Relaxed structures: InGaTe2

In InGaTe2, one Ga atom in 8 was replaced by Zn or Sn. All runs used one cell of 32 atoms, in which the atoms and the lattice relaxed.

Zn substituting for Ga in InGaTe2 (I4/mcm), 1 in 8, relaxed in PBEsol (VASP):
{"group": "I-4m2", "cell": {"a": 11.573, "c": 13.348}, "sites": [["Ga", "2a", 0, 0, 0], ["Ga", "2c", 0, 0.5, 0.25], ["Ga", "2d", 0, 0.5, 0.75], ["Ga", "4e", 0, 0, 0.253], ["Ga", "4f", 0, 0.5, 0.5005], ["In", "8g", 0.2453, 0.2453, 0.5], ["In", "8h", 0.2457, 0.2543, 0.25], ["Te", "8i", 0, 0.1783, 0.8743], ["Te", "8i", 0, 0.1805, 0.375], ["Te", "8i", 0, 0.3209, 0.6253], ["Te", "8i", 0, 0.3214, 0.1244], ["Zn", "2b", 0, 0, 0.5]]}

Sn substituting for Ga in InGaTe2 (I4/mcm), 1 in 8, spin-polarized, relaxed in PBEsol (VASP):
{"group": "I-4m2", "cell": {"a": 11.658, "c": 13.533}, "sites": [["Ga", "2a", 0, 0, 0], ["Ga", "2c", 0, 0.5, 0.25], ["Ga", "2d", 0, 0.5, 0.75], ["Ga", "4e", 0, 0, 0.2457], ["Ga", "4f", 0, 0.5, 0.5012], ["In", "8g", 0.249, 0.249, 0], ["In", "8h", 0.2477, 0.2523, 0.75], ["Sn", "2b", 0, 0, 0.5], ["Te", "8i", 0, 0.1787, 0.8773], ["Te", "8i", 0, 0.1866, 0.3597], ["Te", "8i", 0, 0.3223, 0.626], ["Te", "8i", 0, 0.3237, 0.1246]]}
